Computed properties of Pd4CuIn (P3m1)

This crystal was modelled from Ag4CuIn (P3m1; itself made from Ag by substitution) by replacing Ag by Pd.

PBEsol: plane-wave DFT (our DFT code), gave the structure
HSE06: hybrid DFT (our DFT code), at the PBEsol geometry

Computing times, on virtual CPUs of a shared AMD EPYC server
Method | k-points | One run
PBEsol (our DFT code) | 14×14×3 | 1.8 min on 1 CPU
MS1 (VASP) | 14×14×3 | not given
HSEsol (our DFT code) | 11×11×3 | 84 s on 8 CPUs
HSE06 (our DFT code) | 11×11×3 | 81 s on 8 CPUs
PBEsol+DMFT (w2dynamics) | 18×18×4 | not given
One run is the wall time to compute the 6-atom cell from scratch, at fixed geometry with those k-points, plus any analysis of its bands, orbitals and charges, which differs between methods. DMFT's k-points and times are for primitive cells, which can have fewer atoms, and one run covers its bands and all the iterations of its loop.

The plasma energy is the unscreened one, from the bands' slopes on the Fermi surface, which was sampled on a fine grid of its own, and not on the k-mesh. It is not the plasmon's energy, which is shifted by transitions between bands. Among metals that have been measured, Drude fits to optical data mostly come within 10% of such values for simple and noble metals. They are up to about 40% lower for transition metals and their compounds, and lower still for strongly correlated ones. The mean over directions is a root mean square. HSE06 tends to make a metal's bands too wide and its moments too large, so a GGA is often nearer to measurement. The spins were started parallel, and another order may lie lower. A review of the runs doubts the spin moment per atom from MS1 (VASP), as a missing or small moment may come from starting with too little spin, or none.

data_Pd4CuIn
_symmetry_space_group_name_H-M 'P3m1'
_symmetry_Int_Tables_number 156
_cell_length_a 2.842
_cell_length_b 2.842
_cell_length_c 12.999
_cell_angle_alpha 90
_cell_angle_beta 90
_cell_angle_gamma 120
loop_
_atom_site_label
_atom_site_fract_x
_atom_site_fract_y
_atom_site_fract_z
Cu1 0.3333 0.6667 0.7439
Pd1 0.3333 0.6667 0.081
Pd2 0.6667 0.3333 0.2526
Pd3 0.3333 0.6667 0.4206
Pd4 0.6667 0.3333 0.59
In1 0.6667 0.3333 0.9119

At 0 K, PBEsol finds no imaginary vibration at the zone centre. In PBEsol it is unstable against its elements.

Property | Method and value
Formation energy (eV/atom) | PBEsol gives 0.033
Spin moment per atom (μB) | PBEsol gives 0.05, HSE06 gives 0.14
Volume per atom (Å³) | PBEsol gives 15.16
Drude plasma energy (mean over directions), in eV | PBEsol gives 4.19

It has no band gap in PBEsol, and the states at the Fermi level are mainly Pd d. It has none in HSEsol or HSE06 either. With 18×18×4 k-points in place of 14×14×3, PBEsol gives a spin moment per atom of 0.00 μB. Dynamical mean-field theory (PBEsol+DMFT in w2dynamics; U = 5.1 eV and J = 0.7 eV on Pd d) describes the paramagnet at 600 K. Such results depend on U and J. The paramagnet is a Fermi liquid. It has a mass enhancement of 1.1 and no large unscreened d moment.